Computed properties of KLaHfTiO6 (Pm)

KLaHfTiO6 was derived from KLaTi2O6 (Pmm2; itself made from BaTiO3 by substitution) by making a 1 + 1 superlattice of Ti and Hf (010) planes.

Structure relaxed by PBEsol in the program VASP. Also run on that structure: G0W0@PBE (VASP). Relaxed separately: the machine-learned potential SevenNet-0+D3(BJ).

Computing times, on virtual CPUs of a shared server
Method | k-points | One run
PBEsol (VASP) | 7×7×3 | not given
r2SCAN (GPAW) | 7×7×3 | 26 min on 8 CPUs
HSE06 (VASP) | 4×4×2 | not given
G0W0@PBE (VASP) | 3×3×2 | not given
SevenNet-0+D3(BJ) | n/a | under 1 s on 1 CPU
One run is the wall time to compute the 10-atom cell from scratch, at fixed geometry with those k-points, plus any analysis of its bands, orbitals and charges, which differs between methods.

A machine-learned potential finds that this structure, once disturbed, distorts and gains at least 10 meV per atom. The G0W0@PBE k-mesh misses a band edge, which was reached by a step of 0.27 eV along the PBEsol bands.

Monoclinic, Pm (No. 6), with a = 4.023 Å, b = 3.980 Å, c = 7.985 Å, β = 90.1°
O 1b (0.066, 1/2, 0.714), 1a (0.064, 0, 0.012), 1a (0.568, 0, 0.718), 1b (0.067, 1/2, 0.273), 1a (0.038, 0, 0.491), 1a (0.557, 0, 0.273)
K 1b (0.579, 1/2, 0.017)
Hf 1a (0.073, 0, 0.760)
Ti 1a (0.099, 0, 0.252)
La 1b (0.609, 1/2, 0.491)

At 0 K, SevenNet-0+D3(BJ) finds it unstable, with imaginary vibration at the zone centre (down to 67i cm⁻¹).

Band gap (eV): PBEsol gives 2.29, G0W0@PBE gives 4.10
Formation energy (eV/atom): PBEsol gives −3.287, SevenNet-0+D3(BJ) gives −3.290
Volume per atom (Å³): PBEsol gives 12.78, SevenNet-0+D3(BJ) gives 12.99

In PBEsol the gap is indirect; the valence edge is mainly O p; the conduction edge is mainly Ti d. PBE in the program GPAW has no result, as it didn't converge within the allowed steps.